Relaxed structures: HfSb

In HfSb, a fraction x of the Hf atoms was replaced by Ta. Every composition used one cell of 8 atoms with 4 of these sites, and the atoms and the lattice relaxed.

HfSb (P213), relaxed in r2SCAN (our DFT code):
{"group": "P2_13", "cell": {"a": 5.611}, "sites": [["Hf", "4a", 0.106, 0.106, 0.106], ["Sb", "4a", 0.0931, 0.5931, 0.9069]]}

HfSb (P213), relaxed in LDA (VASP):
{"group": "P2_13", "cell": {"a": 5.524}, "sites": [["Hf", "4a", 0.106, 0.106, 0.106], ["Sb", "4a", 0.0935, 0.5935, 0.9065]]}

HfSb (P213), relaxed in r2SCAN+SOC (our DFT code):
{"group": "P2_13", "cell": {"a": 5.608}, "sites": [["Hf", "4a", 0.1061, 0.1061, 0.1061], ["Sb", "4a", 0.0931, 0.5931, 0.9069]]}

HfSb (P213), relaxed in mBEEF (VASP):
{"group": "P2_13", "cell": {"a": 5.542}, "sites": [["Hf", "4a", 0.1067, 0.1067, 0.1067], ["Sb", "4a", 0.0935, 0.5935, 0.9065]]}

HfSb (P213), relaxed in HISS (our DFT code):
{"group": "P2_13", "cell": {"a": 5.587}, "sites": [["Hf", "4a", 0.1058, 0.1058, 0.1058], ["Sb", "4a", 0.0936, 0.5936, 0.9064]]}

Hf3TaSb4 (R3), relaxed in PBEsol (our DFT code):
{"group": "R3", "cell": {"a": 7.828, "c": 9.461}, "sites": [["Hf", "9b", 0.095, 0.6935, 0.2966], ["Sb", "3a", 0, 0, 0.4041], ["Sb", "9b", 0.0412, 0.2687, 0.8656], ["Ta", "3a", 0, 0, 0.1093]]}

Hf3TaSb4 (R3), relaxed in r2SCAN+SOC (our DFT code):
{"group": "R3", "cell": {"a": 7.892, "c": 9.533}, "sites": [["Hf", "9b", 0.0946, 0.693, 0.2963], ["Sb", "3a", 0, 0, 0.4047], ["Sb", "9b", 0.0419, 0.2689, 0.8653], ["Ta", "3a", 0, 0, 0.1104]]}

Hf3TaSb4 (R3), relaxed in mBEEF (VASP):
{"group": "R3", "cell": {"a": 7.802, "c": 9.411}, "sites": [["Hf", "9b", 0.0942, 0.6926, 0.2962], ["Sb", "3a", 0, 0, 0.4043], ["Sb", "9b", 0.0414, 0.2686, 0.8655], ["Ta", "3a", 0, 0, 0.1107]]}

Hf3TaSb4 (R3), relaxed in HISS (our DFT code):
{"group": "R3", "cell": {"a": 7.851, "c": 9.492}, "sites": [["Hf", "9b", 0.0955, 0.6938, 0.2967], ["Sb", "3a", 0, 0, 0.4039], ["Sb", "9b", 0.0419, 0.2686, 0.8655], ["Ta", "3a", 0, 0, 0.1096]]}

HfTaSb2 (P21), relaxed in PBEsol (our DFT code):
{"group": "P2_1", "cell": {"a": 5.463, "b": 5.465, "c": 5.465, "beta": 90.9}, "sites": [["Hf", "2a", 0.394, 0.8928, 0.3531], ["Sb", "2a", 0.0923, 0.5958, 0.6551], ["Sb", "2a", 0.4011, 0.4047, 0.1553], ["Ta", "2a", 0.1075, 0.1068, 0.8604]]}

HfTaSb2 (P21), relaxed in LDA (VASP):
{"group": "P2_1", "cell": {"a": 5.433, "b": 5.434, "c": 5.436, "beta": 90.88}, "sites": [["Hf", "2a", 0.394, 0.8927, 0.3532], ["Sb", "2a", 0.0923, 0.5957, 0.6551], ["Sb", "2a", 0.4015, 0.4048, 0.1558], ["Ta", "2a", 0.1075, 0.1068, 0.8602]]}

HfTaSb2 (P21), relaxed in r2SCAN+SOC (our DFT code):
{"group": "P2_1", "cell": {"a": 5.504, "b": 5.506, "c": 5.506, "beta": 90.96}, "sites": [["Hf", "2a", 0.3933, 0.8921, 0.3532], ["Sb", "2a", 0.0918, 0.5951, 0.6554], ["Sb", "2a", 0.4013, 0.405, 0.1562], ["Ta", "2a", 0.1087, 0.1077, 0.8619]]}

HfTaSb2 (P21), relaxed in mBEEF (VASP):
{"group": "P2_1", "cell": {"a": 5.438, "b": 5.44, "c": 5.44, "beta": 91.04}, "sites": [["Hf", "2a", 0.3932, 0.8917, 0.3535], ["Sb", "2a", 0.0919, 0.5958, 0.6553], ["Sb", "2a", 0.4009, 0.4046, 0.1558], ["Ta", "2a", 0.1087, 0.1079, 0.8616]]}

HfTaSb2 (P21), relaxed in HISS (our DFT code):
{"group": "P2_1", "cell": {"a": 5.465, "b": 5.49, "c": 5.471, "beta": 91.19}, "sites": [["Hf", "2a", 0.3947, 0.8916, 0.3525], ["Sb", "2a", 0.0907, 0.5954, 0.6552], ["Sb", "2a", 0.3999, 0.405, 0.1559], ["Ta", "2a", 0.11, 0.108, 0.8593]]}

HfTaSb2 (P21), relaxed in HSE06 (our DFT code):
{"group": "P2_1", "cell": {"a": 5.482, "b": 5.505, "c": 5.489, "beta": 91.15}, "sites": [["Hf", "2a", 0.3948, 0.8916, 0.3527], ["Sb", "2a", 0.0908, 0.5954, 0.6552], ["Sb", "2a", 0.4, 0.405, 0.1556], ["Ta", "2a", 0.1096, 0.1079, 0.8594]]}

HfTa3Sb4 (R3), relaxed in PBEsol (our DFT code):
{"group": "R3", "cell": {"a": 7.648, "c": 9.435}, "sites": [["Hf", "3a", 0, 0, 0.3933], ["Sb", "3a", 0, 0, 0.0926], ["Sb", "9b", 0.101, 0.3961, 0.3025], ["Ta", "9b", 0.0214, 0.76, 0.8688]]}

HfTa3Sb4 (R3), relaxed in r2SCAN+SOC (our DFT code):
{"group": "R3", "cell": {"a": 7.7, "c": 9.506}, "sites": [["Hf", "3a", 0, 0, 0.3926], ["Sb", "3a", 0, 0, 0.0922], ["Sb", "9b", 0.1011, 0.3957, 0.3025], ["Ta", "9b", 0.0198, 0.7595, 0.8692]]}

HfTa3Sb4 (R3), relaxed in mBEEF (VASP):
{"group": "R3", "cell": {"a": 7.607, "c": 9.393}, "sites": [["Hf", "3a", 0, 0, 0.3926], ["Sb", "3a", 0, 0, 0.0923], ["Sb", "9b", 0.1007, 0.3961, 0.3026], ["Ta", "9b", 0.02, 0.7589, 0.8691]]}

HfTa3Sb4 (R3), relaxed in HISS (our DFT code):
{"group": "R3", "cell": {"a": 7.648, "c": 9.454}, "sites": [["Hf", "3a", 0, 0, 0.3926], ["Sb", "3a", 0, 0, 0.0923], ["Sb", "9b", 0.1003, 0.396, 0.3025], ["Ta", "9b", 0.0205, 0.759, 0.8692]]}

TaSb (P213), relaxed in r2SCAN (our DFT code):
{"group": "P2_13", "cell": {"a": 5.416}, "sites": [["Sb", "4a", 0.0947, 0.5947, 0.9053], ["Ta", "4a", 0.1111, 0.1111, 0.1111]]}

TaSb (P213), relaxed in r2SCAN+SOC (our DFT code):
{"group": "P2_13", "cell": {"a": 5.416}, "sites": [["Sb", "4a", 0.0946, 0.5946, 0.9054], ["Ta", "4a", 0.1113, 0.1113, 0.1113]]}

TaSb (P213), relaxed in mBEEF (VASP):
{"group": "P2_13", "cell": {"a": 5.351}, "sites": [["Sb", "4a", 0.095, 0.595, 0.905], ["Ta", "4a", 0.1108, 0.1108, 0.1108]]}

TaSb (P213), relaxed in HISS (our DFT code):
{"group": "P2_13", "cell": {"a": 5.379}, "sites": [["Sb", "4a", 0.0951, 0.5951, 0.9049], ["Ta", "4a", 0.1115, 0.1115, 0.1115]]}
